Relaxed structures: Ga4Al4P3As5

A uniaxial stress strained Ga4Al4P3As5 along [010]. Positive strain is tensile. Indices refer to the conventional cell of the ordered crystal (Pm). The atoms and the rest of the lattice relaxed, so that the only stress is the imposed one.

Ga4Al4P3As5 (Pm), -1.6% uniaxial strain along [010], relaxed in PBEsol:
{"group": "Pm", "cell": {"a": 6.857, "b": 3.878, "c": 12.991, "beta": 90.01}, "sites": [["Al", "1a", 0.1591, 0, 0.7463], ["Al", "1a", 0.1682, 0, 0.2488], ["Al", "1b", 0.3404, 0.5, 0.9965], ["Al", "1b", 0.6737, 0.5, 0.7514], ["As", "1a", 0.1608, 0, 0.9351], ["As", "1a", 0.1618, 0, 0.4372], ["As", "1a", 0.8334, 0, 0.1876], ["As", "1b", 0.3386, 0.5, 0.6865], ["As", "1b", 0.3411, 0.5, 0.1855], ["Ga", "1a", 0.8246, 0, 0.9989], ["Ga", "1a", 0.8259, 0, 0.5035], ["Ga", "1b", 0.3396, 0.5, 0.499], ["Ga", "1b", 0.6684, 0.5, 0.2574], ["P", "1a", 0.8323, 0, 0.687], ["P", "1b", 0.6658, 0.5, 0.4402], ["P", "1b", 0.6664, 0.5, 0.9351]]}

Ga4Al4P3As5 (Pm), -0.8% uniaxial strain along [010], relaxed in PBEsol:
{"group": "Pm", "cell": {"a": 6.84, "b": 3.909, "c": 12.977, "beta": 90.01}, "sites": [["Al", "1a", 0.1589, 0, 0.7462], ["Al", "1a", 0.1681, 0, 0.2486], ["Al", "1b", 0.3406, 0.5, 0.9963], ["Al", "1b", 0.6735, 0.5, 0.7513], ["As", "1a", 0.1623, 0, 0.9352], ["As", "1a", 0.1631, 0, 0.4373], ["As", "1a", 0.8321, 0, 0.1878], ["As", "1b", 0.3371, 0.5, 0.6867], ["As", "1b", 0.3396, 0.5, 0.1856], ["Ga", "1a", 0.8248, 0, 0.9987], ["Ga", "1a", 0.8261, 0, 0.5034], ["Ga", "1b", 0.3397, 0.5, 0.4988], ["Ga", "1b", 0.6683, 0.5, 0.2573], ["P", "1a", 0.831, 0, 0.6872], ["P", "1b", 0.667, 0.5, 0.4404], ["P", "1b", 0.6677, 0.5, 0.9352]]}

Ga4Al4P3As5 (Pm), +0.8% uniaxial strain along [010], relaxed in PBEsol:
{"group": "Pm", "cell": {"a": 6.804, "b": 3.972, "c": 12.946, "beta": 90.0}, "sites": [["Al", "1a", 0.1584, 0, 0.2541], ["Al", "1a", 0.1677, 0, 0.7518], ["Al", "1b", 0.3413, 0.5, 0.004], ["Al", "1b", 0.673, 0.5, 0.249], ["As", "1a", 0.1655, 0, 0.0645], ["As", "1a", 0.1658, 0, 0.5625], ["As", "1a", 0.8294, 0, 0.8119], ["As", "1b", 0.3341, 0.5, 0.313], ["As", "1b", 0.3366, 0.5, 0.8141], ["Ga", "1a", 0.8256, 0, 0.0016], ["Ga", "1a", 0.8265, 0, 0.4968], ["Ga", "1b", 0.3401, 0.5, 0.5014], ["Ga", "1b", 0.6679, 0.5, 0.743], ["P", "1a", 0.8281, 0, 0.3124], ["P", "1b", 0.6695, 0.5, 0.5594], ["P", "1b", 0.6705, 0.5, 0.0645]]}

Ga4Al4P3As5 (Pm), +1.6% uniaxial strain along [010], relaxed in PBEsol:
{"group": "Pm", "cell": {"a": 6.786, "b": 4.004, "c": 12.931, "beta": 90.01}, "sites": [["Al", "1a", 0.1581, 0, 0.2543], ["Al", "1a", 0.1675, 0, 0.752], ["Al", "1b", 0.3416, 0.5, 0.0042], ["Al", "1b", 0.6727, 0.5, 0.2491], ["As", "1a", 0.1671, 0, 0.0644], ["As", "1a", 0.1672, 0, 0.5624], ["As", "1a", 0.828, 0, 0.8117], ["As", "1b", 0.3326, 0.5, 0.3128], ["As", "1b", 0.3351, 0.5, 0.814], ["Ga", "1a", 0.826, 0, 0.0017], ["Ga", "1a", 0.8269, 0, 0.4969], ["Ga", "1b", 0.3403, 0.5, 0.5015], ["Ga", "1b", 0.6676, 0.5, 0.7432], ["P", "1a", 0.8266, 0, 0.3122], ["P", "1b", 0.6709, 0.5, 0.5592], ["P", "1b", 0.672, 0.5, 0.0644]]}

Ga4Al4P3As5 (Pm), +1.6% uniaxial strain along [010], other dimensions held, relaxed in PBEsol:
{"group": "Pm", "cell": {"a": 6.823, "b": 4.004, "c": 12.964, "beta": 90.0}, "sites": [["Al", "1a", 0.1583, 0, 0.7457], ["Al", "1a", 0.1676, 0, 0.248], ["Al", "1b", 0.3414, 0.5, 0.9959], ["Al", "1b", 0.6729, 0.5, 0.7509], ["As", "1a", 0.1663, 0, 0.9356], ["As", "1a", 0.1665, 0, 0.4376], ["As", "1a", 0.8287, 0, 0.1883], ["As", "1b", 0.3334, 0.5, 0.6872], ["As", "1b", 0.3358, 0.5, 0.1861], ["Ga", "1a", 0.8259, 0, 0.9983], ["Ga", "1a", 0.8267, 0, 0.5031], ["Ga", "1b", 0.3402, 0.5, 0.4985], ["Ga", "1b", 0.6676, 0.5, 0.2568], ["P", "1a", 0.8275, 0, 0.6878], ["P", "1b", 0.6701, 0.5, 0.4407], ["P", "1b", 0.6711, 0.5, 0.9356]]}
